Computed properties of TaW4Mo5 (P4/mmm)

The starting structure is a calculated one from the Alexandria database (agm003647838).

How was it computed?
We optimised the atoms and lattice with plane-wave r2SCAN in our DFT code, keeping the symmetry. We then ran the hybrid HSE06 (our DFT code) on the result. For comparison we relaxed it with PBEsol (our DFT code).

Computing times, on virtual CPUs of a shared AMD EPYC server
Method | k-points | One run
r2SCAN (our DFT code) | 11×11×2 | 56 s on 1 CPU
r2SCAN (VASP) | 11×11×2 | not given
PBEsol (our DFT code) | 11×11×2 | 38 s on 1 CPU
mBEEF (VASP) | 11×11×2 | not given
HSE06 (our DFT code) | 10×10×2 | 42 s on 6 CPUs
One run is the wall time to compute the 10-atom cell from scratch, at fixed geometry with those k-points, plus any analysis of its bands, orbitals and charges, which differs between methods.

HSE06 tends to make a metal's bands too wide and its moments too large, so a GGA is often nearer to measurement. The density of states is a broadened average over interpolated bands, and can be 20% or more from the value at the Fermi level itself.

Where are the atoms?
The crystal is tetragonal (P4/mmm). Its primitive cell in POSCAR format:
TaW4Mo5
1.0
3.1721 0 0
0 3.1721 0
0 0 15.8516
Mo Ta W
5 1 4
Direct
0.5 0.5 0.5
0.5 0.5 0.1037
0.5 0.5 0.8963
0.5 0.5 0.3018
0.5 0.5 0.6982
0 0 0
0 0 0.2012
0 0 0.7988
0 0 0.4005
0 0 0.5995

What is known of its stability?
At 0 K, PBEsol finds no imaginary vibration at the zone centre.

What does the calculation predict?
Formation energy (eV/atom): r2SCAN gives −0.061, PBEsol gives −0.060
Volume per atom (Å³): r2SCAN gives 15.95, PBEsol gives 15.67
Bulk modulus (GPa): PBEsol gives 291
Density of states at E_F (states/eV per atom): r2SCAN gives 0.54, HSE06 gives 0.48, PBEsol gives 0.58
Shear modulus (GPa): PBEsol gives 137
Debye temperature from elasticity (K): PBEsol gives 404

It has no band gap in r2SCAN, and the states at the Fermi level are mainly Mo d and W d. It has none in HSE06 either. With 14×14×3 k-points in place of 11×11×2, r2SCAN gives a density of states at E_F of 0.46 states/eV per atom. The machine-learned potential PET-MAD-S 1.6 disagrees on the shear modulus, giving 98 GPa.